Trigonal Ca3SrNb2O9 from first principles

Ca3SrNb2O9 was derived from Ba3SrNb2O9 (P-3m1) by replacing Ba by Ca.

How was it computed?
Structure relaxed by PBEsol in the program VASP. Relaxed separately: the machine-learned potential MACE-MPA-0.

Computing times, on virtual CPUs of a shared server
Method | k-points | One run
PBEsol (VASP) | 5×5×3 | 3.9 min on 1 CPU
MACE-MPA-0 | n/a | under 1 s on 1 CPU
One run is the wall time to compute the 15-atom cell from scratch, at fixed geometry with those k-points, plus any analysis of its bands, orbitals and charges, which differs between methods.

A machine-learned potential finds that this structure, once disturbed, distorts and gains at least 151 meV per atom.

Where are the atoms?
The crystal is trigonal, P-3m1 (No. 164), with a = 5.635 Å, c = 8.102 Å. Its sites are O 6i (0.1638, 0.3277, 0.277), 3e (0, 1/2, 0); Sr 1b (0, 0, 1/2); Nb 2d (1/3, 2/3, 0.174); Ca 1a (0, 0, 0), 2d (2/3, 1/3, 0.210). Sr has 6 O at 2.41 Å; Nb has 6 O at 1.85 to 2.15 Å.

What does the calculation predict?
Property | PBEsol | MACE-MPA-0
Band gap (eV) | 3.00 | n/a
Formation energy (eV/atom) | −2.899 | −2.885
Volume per atom (Å³) | 14.86 | 15.76
Harmonic-mean electron mass (m_e) | 0.716 | n/a

In PBEsol the gap is nearly direct; the valence edge is mainly O p; the conduction edge is mainly Nb d.

What is known of its stability?
At 0 K, MACE-MPA-0 finds it unstable, with imaginary vibration at the zone centre (down to 232i cm⁻¹).